Tetragonal NbAlC from first principles

The starting structure is that of NbCrN (P4/nmm), with Cr replaced by Al and N replaced by C.

The geometry is from r2SCAN (our DFT code, 500 eV cutoff) under symmetry constraints. Values from PBEsol (our DFT code) follow a separate relaxation.

Computing times, on virtual CPUs of a shared Intel Xeon (Granite Rapids) server
Method | k-points | One run
r2SCAN (our DFT code) | 11×11×5 | 31 s on 1 CPU
r2SCAN (VASP) | 11×11×5 | not given
PBEsol (our DFT code) | 11×11×5 | 16 s on 1 CPU
r2SCAN+SOC (our DFT code) | 11×11×5 | 4.5 min on 1 CPU
One run is the wall time to compute the 6-atom cell from scratch, at fixed geometry with those k-points, plus any analysis of its bands, orbitals and charges, which differs between methods.

The formation energy's elemental references include diamond-cubic C. The plasma energy is the unscreened one, from the bands' slopes on the Fermi surface, which was sampled on a fine grid of its own, and not on the k-mesh. It is not the plasmon's energy, which is shifted by transitions between bands. Among metals that have been measured, Drude fits to optical data mostly come within 10% of such values for simple and noble metals. They are up to about 40% lower for transition metals and their compounds, and lower still for strongly correlated ones. The mean over directions is a root mean square. The product ρλ of resistivity and mean free path follows from the Fermi surface alone, which was sampled on a fine grid of its own, and not on the k-mesh. It assumes one mean free path λ for all electrons, and gives neither ρ nor λ by itself. The smaller it is, the less resistivity a thin film's or wire's surfaces add. As a guide to real films it is rough: among metals that have been measured, fits to resistivity against thickness match it for some, and are larger for most, at times tenfold. The mean over directions is a harmonic one, and can be far from the value in any one direction: here the values in the basal plane and along c differ by a factor of up to 1.8.

Property | Method and value
Formation energy (eV/atom) | r2SCAN gives −0.314, PBEsol gives −0.281
Volume per atom (Å³) | r2SCAN gives 13.07, PBEsol gives 13.08
Drude plasma energy (mean over directions), in eV | r2SCAN gives 6.21, PBEsol gives 5.80
Resistivity times mean free path, ρλ (mean over directions), in 10⁻¹⁶ Ω m² | r2SCAN gives 9.08, PBEsol gives 10.10

It has no band gap in r2SCAN.

At 0 K, PBEsol finds it unstable against strain.

The crystal is tetragonal (P4/nmm). Its primitive cell in POSCAR format:
NbAlC
1.0
3.1702 0 0
0 3.1702 0
0 0 7.8012
C Al Nb
2 2 2
Direct
0 0.5 0.1459
0.5 0 0.8541
0 0.5 0.4025
0.5 0 0.5975
0.5 0 0.1312
0 0.5 0.8688